Relaxed structures: Ga2AlAs2P

In Ga2AlAs2P, a fraction x of the As atoms was replaced by N. Every composition used one cell of 12 atoms with 4 of these sites, and the atoms and the lattice relaxed.

Ga2AlN2P (I-4m2), relaxed in PBE (VASP):
{"group": "I-4m2", "cell": {"a": 3.44, "c": 14.104}, "sites": [["Al", "2a", 0, 0, 0], ["Ga", "4e", 0, 0, 0.3567], ["N", "4f", 0, 0.5, 0.0656], ["P", "2d", 0, 0.5, 0.75]]}
